Orthorhombic WMoIrAg from first principles

The starting structure is that of WIr (Pmma), with 1/2 of the W replaced by Mo and 1/2 of the Ir replaced by Ag in one ordered arrangement.

The geometry is from r2SCAN (our DFT code, 500 eV cutoff) under symmetry constraints. Single-point runs followed with the hybrid HSE06 (our DFT code). Values from PBEsol (our DFT code) and the machine-learned potential PET-OMat-S follow a separate relaxation.

Computing times, on virtual CPUs of a shared Intel Xeon server
Method | k-points | One run
r2SCAN (our DFT code) | 8×13×4 | 3.1 min on 1 CPU
r2SCAN (VASP) | 8×13×4 | not given
PBEsol (our DFT code) | 8×13×4 | 98 s on 1 CPU
r2SCAN+SOC (our DFT code) | 8×13×4 | 4.2 min on 2 CPUs
OFR2 (VASP) | 8×13×4 | not given
HSE06 (our DFT code) | 8×12×4 | 2.2 min on 8 CPUs
HSEsol (our DFT code) | 8×12×4 | 1.7 min on 8 CPUs
PET-OMat-S | n/a | under 1 s on 1 CPU
PBEsol+DMFT (w2dynamics) | 12×8×4 | not given
One run is the wall time to compute the 8-atom cell from scratch, at fixed geometry with those k-points, plus any analysis of its bands, orbitals and charges, which differs between methods. DMFT's k-points and times are for primitive cells, which can have fewer atoms, and one run covers its bands and all the iterations of its loop.

HSE06 tends to make a metal's bands too wide and its moments too large, so a GGA is often nearer to measurement. The density of states is a broadened average over interpolated bands, and can be 20% or more from the value at the Fermi level itself.

The crystal is orthorhombic (Pmma). Its primitive cell in extended XYZ format, in Å:
8
Lattice="4.4817 0 0 0 2.7615 0 0 0 9.919" pbc="T T T"
Mo 1.12 0 4.167
Mo 3.361 0 5.752
Ag 3.361 1.381 3.247
Ag 1.12 1.381 6.672
W 3.361 0 0.774
W 1.12 0 9.146
Ir 1.12 1.381 1.628
Ir 3.361 1.381 8.291

Property | Method and value
Formation energy (eV/atom) | r2SCAN gives 0.176, PBEsol gives 0.129, PET-OMat-S gives 0.160
Volume per atom (Å³) | r2SCAN gives 15.34, PBEsol gives 15.09, PET-OMat-S gives 15.63
Bulk modulus (GPa) | PBEsol gives 277, PET-OMat-S gives 243
Density of states at E_F (states/eV per atom) | r2SCAN gives 0.55, HSE06 gives 0.46, PBEsol gives 0.59
Shear modulus (GPa) | PBEsol gives 123, PET-OMat-S gives 95
Debye temperature from elasticity (K) | PBEsol gives 374, PET-OMat-S gives 331
Highest phonon at Γ (cm⁻¹) | PBEsol gives 237, PET-OMat-S gives 231

It has no band gap in r2SCAN, and the states at the Fermi level are mainly Mo d and W d. It has none in HSE06 or HSEsol either. Dynamical mean-field theory (PBEsol+DMFT in w2dynamics; U = 3.2 eV and J = 0.53 eV on Mo d) describes the paramagnet at 600 K. Such results depend on U and J. The paramagnet is a Fermi liquid. It has a mass enhancement of 1.1 and no large unscreened d moment.

At 0 K, PBEsol finds no imaginary vibration at the zone centre. In r2SCAN it is unstable against its elements.